Relaxed structures: CrNi14Cu

One point defect at a time was put into CrNi14Cu: Ni vacancy (site 1 of 5); Ni vacancy (site 5 of 5); N interstitial. The perfect cell has 32 atoms. Its lattice was held, and the atoms relaxed.

CrNi14Cu (P4/mmm), spin-polarized, relaxed in r2SCAN:
{"group": "P4/mmm", "cell": {"a": 4.955, "c": 6.987}, "sites": [["Cr", "1a", 0, 0, 0], ["Cu", "1c", 0.5, 0.5, 0], ["Ni", "1b", 0, 0, 0.5], ["Ni", "1d", 0.5, 0.5, 0.5], ["Ni", "2e", 0, 0.5, 0.5], ["Ni", "2f", 0, 0.5, 0], ["Ni", "8r", 0.2506, 0.2506, 0.2542]]}

CrNi14Cu (P4/mmm), spin-polarized, relaxed in r2SCAN+rVV10:
{"group": "P4/mmm", "cell": {"a": 4.936, "c": 6.961}, "sites": [["Cr", "1a", 0, 0, 0], ["Cu", "1c", 0.5, 0.5, 0], ["Ni", "1b", 0, 0, 0.5], ["Ni", "1d", 0.5, 0.5, 0.5], ["Ni", "2e", 0, 0.5, 0.5], ["Ni", "2f", 0, 0.5, 0], ["Ni", "8r", 0.2506, 0.2506, 0.2539]]}

A neutral Ni vacancy (site 1 of 5) in CrNi14Cu (P4/mmm), 32-atom cell, spin-polarized, relaxed in r2SCAN:
{"group": "I4/mmm", "cell": {"a": 7.008, "c": 13.975}, "sites": [["Cr", "4e", 0, 0, 0.2499], ["Cu", "4d", 0, 0.5, 0.25], ["Ni", "2b", 0, 0, 0.5], ["Ni", "4c", 0, 0.5, 0], ["Ni", "8f", 0.25, 0.25, 0.25], ["Ni", "8h", 0.2481, 0.2481, 0], ["Ni", "16n", 0, 0.2473, 0.121], ["Ni", "16n", 0, 0.2508, 0.3769]]}

A neutral Ni vacancy (site 1 of 5) in CrNi14Cu (P4/mmm), 32-atom cell, spin-polarized, relaxed in PBEsol:
{"group": "I4/mmm", "cell": {"a": 6.951, "c": 13.844}, "sites": [["Cr", "4e", 0, 0, 0.2495], ["Cu", "4d", 0, 0.5, 0.25], ["Ni", "2b", 0, 0, 0.5], ["Ni", "4c", 0, 0.5, 0], ["Ni", "8f", 0.25, 0.25, 0.25], ["Ni", "8h", 0.2473, 0.2473, 0], ["Ni", "16n", 0, 0.2449, 0.1234], ["Ni", "16n", 0, 0.2489, 0.3753]]}

A neutral Ni vacancy (site 1 of 5) in CrNi14Cu (P4/mmm), 32-atom cell, spin-polarized, relaxed in r2SCAN+rVV10:
{"group": "I4/mmm", "cell": {"a": 6.98, "c": 13.923}, "sites": [["Cr", "4e", 0, 0, 0.25], ["Cu", "4d", 0, 0.5, 0.25], ["Ni", "2b", 0, 0, 0.5], ["Ni", "4c", 0, 0.5, 0], ["Ni", "8f", 0.25, 0.25, 0.25], ["Ni", "8h", 0.2478, 0.2478, 0], ["Ni", "16n", 0, 0.2471, 0.1212], ["Ni", "16n", 0, 0.2508, 0.3768]]}

A neutral Ni vacancy (site 5 of 5) in CrNi14Cu (P4/mmm), 32-atom cell, spin-polarized, relaxed in r2SCAN:
31
Lattice="-4.9553 4.9553 0 -4.9553 -4.9553 0 0 -4.9553 6.9874" pbc="T T T"
Ni -4.978 -2.455 0.003
Cu -2.521 -2.521 0.048
Ni -7.41 -0.023 0.003
Cr -4.893 -4.893 0.086
Ni -6.21 -3.693 1.777
Ni -8.648 -1.255 1.777
Ni -6.192 -1.237 1.78
Ni -3.717 -1.24 1.783
Ni -1.24 -1.24 1.783
Ni -6.196 1.238 1.783
Ni -3.717 1.238 1.783
Ni -4.935 -4.935 3.449
Ni -4.959 -7.427 3.498
Ni -7.427 -4.959 3.498
Ni -2.491 -4.946 3.471
Ni -7.427 -2.472 3.507
Ni -4.946 -2.491 3.471
Ni -2.504 -2.504 3.46
Ni -4.959 -0.003 3.495
Ni -6.202 -6.202 5.193
Ni -3.71 -6.195 5.215
Ni -8.669 -3.713 5.215
Ni -6.195 -3.71 5.215
Ni -3.717 -3.717 5.19
Ni -1.241 -3.722 5.208
Ni -6.192 -1.237 5.224
Ni -3.722 -1.241 5.208
Ni -2.461 -4.973 6.986
Cr -4.947 -4.947 6.974
Ni -4.973 -2.461 6.986
Cu -2.489 -2.489 6.98

A neutral Ni vacancy (site 5 of 5) in CrNi14Cu (P4/mmm), 32-atom cell, spin-polarized, relaxed in PBEsol:
31
Lattice="-4.915 4.915 0 -4.915 -4.915 0 0 -4.915 6.9222" pbc="T T T"
Cr -4.895 -4.895 0.019
Ni -4.912 -2.474 0.017
Ni -7.389 0.003 0.017
Ni -2.458 -0.011 0.002
Ni -4.926 2.457 0.002
Cu -2.459 2.456 0.004
Cu -2.491 -2.491 0.054
Ni -6.1 -3.697 1.729
Ni -8.612 -1.185 1.729
Ni -6.135 -1.22 1.727
Ni -3.704 -1.217 1.741
Ni -1.219 -1.219 1.736
Ni -6.132 1.211 1.741
Ni -3.693 1.222 1.733
Ni -4.892 -4.892 3.435
Ni -2.47 -4.907 3.44
Ni -4.907 -2.47 3.44
Ni -2.482 -2.482 3.421
Ni -4.916 -7.362 3.457
Ni -7.362 -4.916 3.457
Ni -7.365 -2.45 3.457
Ni -4.918 -0.003 3.464
Ni -6.137 -6.137 5.181
Ni -3.693 -6.139 5.197
Ni -8.608 -3.693 5.193
Ni -6.139 -3.693 5.197
Ni -3.695 -3.695 5.181
Ni -1.224 -3.692 5.184
Ni -6.131 -1.216 5.205
Ni -3.692 -1.224 5.184
Cr -4.919 -4.919 6.913

A neutral Ni vacancy (site 5 of 5) in CrNi14Cu (P4/mmm), 32-atom cell, spin-polarized, relaxed in r2SCAN+rVV10:
31
Lattice="-4.9359 4.9359 0 -4.9359 -4.9359 0 0 -4.9359 6.9613" pbc="T T T"
Cu -2.512 -2.512 0.049
Ni -4.957 -2.447 0.004
Ni -7.383 -0.021 0.004
Cr -4.873 -4.873 0.087
Ni -6.182 -3.679 1.768
Ni -8.615 -1.246 1.768
Ni -6.168 -1.232 1.771
Ni -3.703 -1.237 1.775
Ni -1.235 -1.235 1.774
Ni -6.173 1.233 1.775
Ni -3.703 1.233 1.774
Ni -4.914 -4.915 3.435
Ni -2.495 -2.495 3.445
Ni -4.94 -7.398 3.485
Ni -7.398 -4.94 3.485
Ni -2.482 -4.925 3.457
Ni -7.398 -2.462 3.493
Ni -4.925 -2.482 3.457
Ni -4.939 -0.003 3.482
Ni -6.177 -6.177 5.174
Ni -3.696 -6.171 5.198
Ni -8.635 -3.699 5.196
Ni -6.171 -3.696 5.198
Ni -3.703 -3.703 5.174
Ni -1.236 -3.708 5.191
Ni -6.168 -1.232 5.206
Ni -3.708 -1.236 5.191
Cr -4.928 -4.928 6.947
Ni -2.452 -4.953 6.96
Ni -4.953 -2.452 6.96
Cu -2.479 -2.479 6.954

A neutral N interstitial in CrNi14Cu (P4/mmm), 32-atom cell, spin-polarized, relaxed in r2SCAN:
{"group": "Imm2", "cell": {"a": 7.008, "b": 13.975, "c": 7.008}, "sites": [["Cr", "2a", 0, 0, 0.98], ["Cr", "2b", 0, 0.5, 0.0027], ["Cu", "2a", 0, 0, 0.5173], ["Cu", "2b", 0, 0.5, 0.4986], ["N", "2a", 0, 0, 0.2363], ["Ni", "4c", 0.2386, 0.5, 0.7487], ["Ni", "4c", 0.2447, 0.5, 0.2518], ["Ni", "4d", 0, 0.1296, 0.7508], ["Ni", "4d", 0, 0.1312, 0.2528], ["Ni", "4d", 0, 0.2499, 0.0001], ["Ni", "4d", 0, 0.25, 0.5004], ["Ni", "4d", 0, 0.3717, 0.2508], ["Ni", "4d", 0, 0.372, 0.7502], ["Ni", "8e", 0.2465, 0.3716, 0.0043], ["Ni", "8e", 0.2465, 0.3715, 0.4962], ["Ni", "8e", 0.2488, 0.2504, 0.7505]]}

A neutral N interstitial in CrNi14Cu (P4/mmm), 32-atom cell, spin-polarized, relaxed in PBEsol:
{"group": "Imm2", "cell": {"a": 6.951, "b": 13.844, "c": 6.951}, "sites": [["Cr", "2a", 0, 0, 0.9749], ["Cr", "2b", 0, 0.5, 0.0016], ["Cu", "2a", 0, 0, 0.5149], ["Cu", "2b", 0, 0.5, 0.4996], ["N", "2a", 0, 0, 0.2308], ["Ni", "4c", 0.2381, 0.5, 0.7519], ["Ni", "4c", 0.2447, 0.5, 0.2522], ["Ni", "4d", 0, 0.1272, 0.7532], ["Ni", "4d", 0, 0.1305, 0.253], ["Ni", "4d", 0, 0.2497, 0.0004], ["Ni", "4d", 0, 0.2503, 0.5007], ["Ni", "4d", 0, 0.3736, 0.7524], ["Ni", "4d", 0, 0.3744, 0.2476], ["Ni", "8e", 0.2442, 0.3735, 0.004], ["Ni", "8e", 0.2482, 0.3728, 0.4969], ["Ni", "8e", 0.2489, 0.2502, 0.7505]]}

A neutral N interstitial in CrNi14Cu (P4/mmm), 32-atom cell, spin-polarized, relaxed in r2SCAN+rVV10:
{"group": "Imm2", "cell": {"a": 6.98, "b": 13.923, "c": 6.98}, "sites": [["Cr", "2a", 0, 0, 0.9797], ["Cr", "2b", 0, 0.5, 0.0028], ["Cu", "2a", 0, 0, 0.5173], ["Cu", "2b", 0, 0.5, 0.4984], ["N", "2a", 0, 0, 0.2364], ["Ni", "4c", 0.2382, 0.5, 0.7487], ["Ni", "4c", 0.2447, 0.5, 0.2518], ["Ni", "4d", 0, 0.1295, 0.7508], ["Ni", "4d", 0, 0.1313, 0.2528], ["Ni", "4d", 0, 0.2499, 0.0001], ["Ni", "4d", 0, 0.25, 0.5005], ["Ni", "4d", 0, 0.3718, 0.2507], ["Ni", "4d", 0, 0.372, 0.7502], ["Ni", "8e", 0.2465, 0.3717, 0.0041], ["Ni", "8e", 0.2468, 0.3717, 0.4964], ["Ni", "8e", 0.2488, 0.2503, 0.7505]]}
